Relaxed structures: WO2

Sheets with different numbers of (0001) layers were taken from layered WO2, stacked as in the bulk. Each sheet stands free in vacuum, and its atoms and in-plane lattice relaxed.

A sheet of WO2 (P63/mmc), 1 layer, relaxed in rev-vdW-DF2 (VASP):
3
Lattice="2.83 0 0 -1.415 2.4508 0 0 0 15.4767" pbc="T T F"
O 1.415 0.817 6.499
W 0 1.634 7.738
O 1.415 0.817 8.978

A sheet of WO2 (P63/mmc), 2 layers, relaxed in rev-vdW-DF2 (VASP):
6
Lattice="2.8308 0 0 -1.4154 2.4515 0 0 0 20.4966" pbc="T T F"
O 1.415 0.817 6.482
W 0 1.634 7.722
O 1.415 0.817 8.961
O 0 1.634 11.536
W 1.415 0.817 12.775
O 0 1.634 14.014

A sheet of WO2 (P63/mmc), 3 layers, relaxed in rev-vdW-DF2 (VASP):
9
Lattice="2.8311 0 0 -1.4155 2.4518 0 0 0 25.5164" pbc="T T F"
O 1.416 0.817 6.468
W 0 1.635 7.707
O 1.416 0.817 8.946
O 0 1.635 11.519
W 1.416 0.817 12.758
O 0 1.635 13.997
O 1.416 0.817 16.57
W 0 1.635 17.809
O 1.416 0.817 19.048

A sheet of WO2 (P63/mmc), 4 layers, relaxed in rev-vdW-DF2 (VASP):
12
Lattice="2.8313 0 0 -1.4156 2.452 0 0 0 30.5363" pbc="T T F"
O 1.416 0.817 6.445
W 0 1.635 7.684
O 1.416 0.817 8.923
O 0 1.635 11.502
W 1.416 0.817 12.741
O 0 1.635 13.981
O 1.416 0.817 16.556
W 0 1.635 17.795
O 1.416 0.817 19.034
O 0 1.635 21.613
W 1.416 0.817 22.852
O 0 1.635 24.091
